Tetragonal Ba5Mn5O13 from first principles

Ba5Mn5O13 was derived from Sr5Mn5O13 (P4/m) by replacing Sr by Ba.

Method
Our DFT code relaxed the cell in r2SCAN, with our DFT code's soft PAW datasets, plane waves to 500 eV, Gaussian smearing of 0.1 eV. A copy was also relaxed with PBEsol (our DFT code).

Computing times, on virtual CPUs of a shared Intel Xeon server
Method | k-points | One run
r2SCAN (our DFT code) | 4×4×9 | 3.8 min on 4 CPUs
r2SCAN (VASP) | 4×4×9 | not given
PBEsol (our DFT code) | 4×4×9 | 3.9 min on 2 CPUs
r2SCAN+rVV10 (our DFT code) | 4×4×9 | 3.1 min on 2 CPUs
v2-sregTM (VASP) | 4×4×9 | not given
HSE06 (our DFT code) | 4×4×9 | 2.8 min on 16 CPUs
PBEsol+DMFT (w2dynamics) | 10×4×4 | not given
One run is the wall time to compute the 23-atom cell from scratch, at fixed geometry with those k-points, plus any analysis of its bands, orbitals and charges, which differs between methods. DMFT's k-points and times are for primitive cells, which can have fewer atoms, and one run covers its bands and all the iterations of its loop.

r2SCAN often misses the gap of magnetic compounds like this one. The formation energy's elemental references include antiferromagnetic fcc Mn. Bulk Ba5Mn5O13 was computed with parallel spins. At its relaxed geometry under PBEsol, the lower of two antiparallel starts ends within 15 meV per magnetic atom, so the true order is left open.

Structure
The crystal is tetragonal (P4/m). Its primitive cell in extended XYZ format, in Å:
23
Lattice="8.9835 0 0 0 8.9835 0 0 0 3.8914" pbc="T T T"
O 4.492 4.492 0
O 0.888 6.146 0
O 8.095 2.838 0
O 2.838 0.888 0
O 6.146 8.095 0
O 0.768 1.914 1.946
O 8.215 7.069 1.946
O 7.069 0.768 1.946
O 1.914 8.215 1.946
O 2.706 5.362 1.946
O 6.278 3.621 1.946
O 3.621 2.706 1.946
O 5.362 6.278 1.946
Mn 4.492 4.492 1.946
Mn 1.014 6.421 1.946
Mn 7.97 2.562 1.946
Mn 2.562 1.014 1.946
Mn 6.421 7.97 1.946
Ba 0 0 0
Ba 1.871 3.593 0
Ba 7.113 5.391 0
Ba 5.391 1.871 0
Ba 3.593 7.113 0

Properties
Property | Method and value
Formation energy (eV/atom) | r2SCAN gives −2.547, PBEsol gives −2.272
Spin moment per atom (μB) | r2SCAN gives 0.83, PBEsol gives 0.83
Volume per atom (Å³) | r2SCAN gives 13.65, PBEsol gives 13.28

It has no band gap in r2SCAN, and the states at the Fermi level are mainly Mn d and O p. Dynamical mean-field theory (PBEsol+DMFT in w2dynamics; U = 6.8 eV and J = 0.76 eV on Mn d; a static U of 8 eV on O p) describes the paramagnet at 600 K. Such results depend on U and J, and a gap is typically 0.6 eV off. The paramagnet is an insulator, whose states are 62% Mn d just below the gap and 72% just above. It has a gap of about 1.0 eV and unscreened d moments of up to 3.9 μB. These are doubtful, since the loop parted the Mn sites' d counts by 0.4 electrons, which may be an artefact of its fixed density.

Stability
At 0 K, the machine-learned potential PET-OMat-S finds no imaginary vibration in a supercell of 46 atoms.